Computed properties of Na2Sn2O5 (C2/m)

Na2Sn2O5 was modelled from K2Ti2O5 (C2/m) by replacing Ti by Sn, then replacing K by Na.

Method
The geometry is from r2SCAN (VASP, 520 eV cutoff) under symmetry constraints. Single-point runs followed with the hybrid HSE06 (VASP). Values from PBEsol (VASP) follow a separate relaxation.

Computing times, on virtual CPUs of a shared Intel Xeon server
Method | k-points | One run
r2SCAN (VASP) | 7×7×4 | not given
r2SCAN (GPAW) | 7×7×4 | 9.4 min on 6 CPUs
PBEsol (VASP) | 7×7×4 | not given
mBJ (VASP) | 7×7×4 | not given
HSE06 (VASP) | 4×4×2 | not given
One run is the wall time to compute the 9-atom cell from scratch, at fixed geometry with those k-points, plus any analysis of its bands, orbitals and charges, which differs between methods.

A machine-learned potential finds that this structure, once disturbed, distorts and gains at least 11 meV per atom.

Structure
The crystal is monoclinic (C2/m). Its primitive cell in POSCAR format:
Na2Sn2O5
1.0
6.1681 -1.869 0.2821
6.1681 1.869 0.2821
-0.8668 0 6.2607
O Na Sn
5 2 2
Direct
0 0 0
0.1512 0.1512 0.5965
0.8488 0.8488 0.4035
0.3195 0.3195 0.9717
0.6805 0.6805 0.0283
0.3502 0.3502 0.5975
0.6498 0.6498 0.4025
0.1442 0.1442 0.8967
0.8558 0.8558 0.1033

Stability
At 0 K, the machine-learned potential MACE-MPA-0 finds it unstable, with imaginary vibration at the zone centre (down to 76i cm⁻¹).

Properties
Property | Method and value
Band gap (eV) | r2SCAN gives 1.71, HSE06 gives 2.74, PBEsol gives 1.15
Formation energy (eV/atom) | r2SCAN gives −1.677, PBEsol gives −1.560
Volume per atom (Å³) | r2SCAN gives 16.14, PBEsol gives 16.35
Harmonic-mean electron mass (m_e) | r2SCAN gives 0.327, PBEsol gives 0.298

In r2SCAN the gap is nearly direct; the valence edge is mainly O p; the conduction edge is mainly Sn s and O s. mBJ in the program VASP disagrees on the harmonic-mean electron mass, giving 0.485 m_e.